Relaxed structures: Sn4SSe2Te

In Sn4SSe2Te, every Sn atom was replaced by Mg or Hg. Each began in the structure of Sn4SSe2Te, and the atoms and the lattice relaxed within its symmetry.

Sn4SSe2Te (C2/m), relaxed in r2SCAN+SOC:
{"group": "C2/m", "cell": {"a": 14.283, "b": 4.282, "c": 7.348, "beta": 99.3}, "sites": [["S", "2c", 0, 0, 0.5], ["Se", "4i", 0.2384, 0, 0.2458], ["Sn", "4i", 0.12, 0.5, 0.3902], ["Sn", "4i", 0.1331, 0, 0.8637], ["Te", "2b", 0, 0.5, 0]]}

Mg4SSe2Te (C2/m), relaxed in PBEsol:
{"group": "C2/m", "cell": {"a": 12.883, "b": 3.892, "c": 6.779, "beta": 100.27}, "sites": [["Mg", "4i", 0.1206, 0.5, 0.3957], ["Mg", "4i", 0.1317, 0, 0.8517], ["S", "2c", 0, 0, 0.5], ["Se", "4i", 0.2473, 0, 0.2553], ["Te", "2b", 0, 0.5, 0]]}

Mg4SSe2Te (C2/m), relaxed in HSE06:
{"group": "C2/m", "cell": {"a": 12.928, "b": 3.903, "c": 6.806, "beta": 100.25}, "sites": [["Mg", "4i", 0.1206, 0.5, 0.3952], ["Mg", "4i", 0.1314, 0, 0.851], ["S", "2c", 0, 0, 0.5], ["Se", "4i", 0.2486, 0, 0.2561], ["Te", "2b", 0, 0.5, 0]]}

Hg4SSe2Te (C2/m), unstable to distortion according to a learned potential, relaxed in PBEsol:
{"group": "C2/m", "cell": {"a": 13.379, "b": 4.017, "c": 7.04, "beta": 99.97}, "sites": [["Hg", "4i", 0.1197, 0.5, 0.3924], ["Hg", "4i", 0.1312, 0, 0.8574], ["S", "2c", 0, 0, 0.5], ["Se", "4i", 0.2484, 0.5, 0.7409], ["Te", "2b", 0, 0.5, 0]]}

Hg4SSe2Te (C2/m), unstable to distortion according to a learned potential, relaxed in r2SCAN+SOC:
{"group": "C2/m", "cell": {"a": 13.543, "b": 4.061, "c": 7.117, "beta": 99.72}, "sites": [["Hg", "4i", 0.1192, 0.5, 0.3932], ["Hg", "4i", 0.1308, 0, 0.8548], ["S", "2c", 0, 0, 0.5], ["Se", "4i", 0.2452, 0.5, 0.7385], ["Te", "2b", 0, 0.5, 0]]}

Hg4SSe2Te (C2/m), unstable to distortion according to a learned potential, relaxed in HSE06:
{"group": "C2/m", "cell": {"a": 13.627, "b": 4.057, "c": 7.133, "beta": 99.92}, "sites": [["Hg", "4i", 0.1187, 0.5, 0.3946], ["Hg", "4i", 0.1303, 0, 0.8511], ["S", "2c", 0, 0, 0.5], ["Se", "4i", 0.2433, 0.5, 0.7367], ["Te", "2b", 0, 0.5, 0]]}

Hg4SSe2Te (C2/m), held on the lattice of Sn4SSe2Te, relaxed in r2SCAN:
{"group": "C2/m", "cell": {"a": 14.272, "b": 4.284, "c": 7.348, "beta": 99.32}, "sites": [["Hg", "4i", 0.113, 0.5, 0.3962], ["Hg", "4i", 0.1255, 0, 0.8355], ["S", "2c", 0, 0, 0.5], ["Se", "4i", 0.2292, 0.5, 0.7267], ["Te", "2b", 0, 0.5, 0]]}

Hg4SSe2Te (C2/m), held on the lattice of Sn4SSe2Te, relaxed in PBEsol:
{"group": "C2/m", "cell": {"a": 14.092, "b": 4.233, "c": 7.256, "beta": 99.41}, "sites": [["Hg", "4i", 0.1156, 0.5, 0.3954], ["Hg", "4i", 0.1262, 0, 0.8413], ["S", "2c", 0, 0, 0.5], ["Se", "4i", 0.2338, 0.5, 0.7321], ["Te", "2b", 0, 0.5, 0]]}

Hg4SSe2Te (C2/m), held on the lattice of Sn4SSe2Te, relaxed in HSE06:
{"group": "C2/m", "cell": {"a": 14.252, "b": 4.278, "c": 7.349, "beta": 99.39}, "sites": [["Hg", "4i", 0.1108, 0.5, 0.3952], ["Hg", "4i", 0.1249, 0, 0.8301], ["S", "2c", 0, 0, 0.5], ["Se", "4i", 0.2253, 0.5, 0.7216], ["Te", "2b", 0, 0.5, 0]]}
